Trigonal K2Mn2Ge2O7 from first principles

The starting structure is that of K2Mg2Si2O7 (P-31m), with Mg replaced by Mn, and Si replaced by Ge.

VASP relaxed the atoms and the lattice in PBE+U, with PBE PAW potentials (O, K_sv, Mn_pv, Ge_d), a 520 eV cutoff, Gaussian smearing of 0.05 eV, U = 3.9 eV on Mn d and 5×5×2 k-points along the computed cell's own vectors. r2SCAN was run once at that geometry, with no U, from the same starting spins. The spins are collinear and spin–orbit coupling is left out, so no moment has an orbital part. An atom's moment is the part within a sphere round it, so the atoms' moments needn't add up to the cell's. In a test, such moments on V to Ni lay typically 0.2 to 0.4 μB from measured ordered moments. In a test, a search of spin orders like the one below ended with antiparallel spins for three in four known antiferromagnets, and with parallel ones for seven in eight ferromagnets.

Computing times, on virtual CPUs of a shared server
Method | k-points | Work | Runs | Total CPU time
PBE+U (VASP) | 5×5×2 | 1 cell of 26 atoms, relaxed | 8 | 2.5 h
r2SCAN (VASP) | 5×5×2 | 1 cell of 26 atoms, fixed geometry | 1 | 41 min
A total includes any relaxation, mostly from another method's geometry, and further runs for band edges, spin states, other properties or references, whose cells and meshes can differ.

The PBE+U formation energy is against the pure elements, each relaxed by the same method but with no U on Mn. It includes the fitted corrections of Wang et al. (2021) that the Materials Project uses: −0.687 eV for each O and −1.668 eV for each Mn. In a test on known compounds, such values lay typically 0.05 eV per atom from measured enthalpies, and over 0.18 in one case of ten. It doesn't show whether the crystal is stable against other compounds.

The crystal is trigonal (P-31m). Its 26-atom cell in fractional coordinates:
a, b, c = 5.407, 5.407, 13.958 Å; α, β, γ = 90°, 90°, 120°
O 0 0 0.25
O 0.679 0 0.0917
O 0.321 0.321 0.0917
O 0 0.679 0.0917
O 0.321 0 0.4083
O 0.679 0.679 0.4083
O 0 0.321 0.4083
O 0 0 0.75
O 0.679 0 0.5917
O 0.321 0.321 0.5917
O 0 0.679 0.5917
O 0.321 0 0.9083
O 0.679 0.679 0.9083
O 0 0.321 0.9083
K 0.3333 0.6667 0.25
K 0.6667 0.3333 0.25
K 0.3333 0.6667 0.75
K 0.6667 0.3333 0.75
Mn 0.6667 0.3333 0
Mn 0.3333 0.6667 0
Mn 0.6667 0.3333 0.5
Mn 0.3333 0.6667 0.5
Ge 0 0 0.381
Ge 0 0 0.119
Ge 0 0 0.881
Ge 0 0 0.619

Spin moments in μB, in the same order of atoms:
PBE+U: 0.00 0.00 0.00 0.00 0.00 0.00 0.00 0.00 0.00 0.00 0.00 0.00 0.00 0.00 0.00 0.00 0.00 0.00 4.62 −4.62 −4.62 4.62 0.00 0.00 0.00 0.00
r2SCAN: 0.00 0.00 0.00 0.00 0.00 0.00 0.00 0.00 0.00 0.00 0.00 0.00 0.00 0.00 0.00 0.00 0.00 0.00 4.54 −4.54 −4.54 4.54 0.00 0.00 0.00 0.00

Net spin moment of the 26-atom cell: PBE+U gives 0.00 μB, r2SCAN gives 0.00 μB
Formation energy: PBE+U gives −2.112 eV/atom
Volume: PBE+U gives 13.59 Å³ per atom

In PBE+U the state given has antiparallel spins that cancel, and a gap at the computed k-points. Its spins started with sizes of 5 μB on Mn. The cell was doubled to hold this order. The crystal was first relaxed from a start with parallel spins, and two other patterns of signs were then tried at that geometry. The lower lay 35 meV per atom of Mn below the first state, so it was relaxed in its turn and is the one given. The first had parallel spins, with a net moment of 20.00 μB for this cell. An order that wasn't tried may lie lower. The relaxation kept the symmetry of the atoms and their starting spins. Any distortions of under 0.02 Å were then averaged out.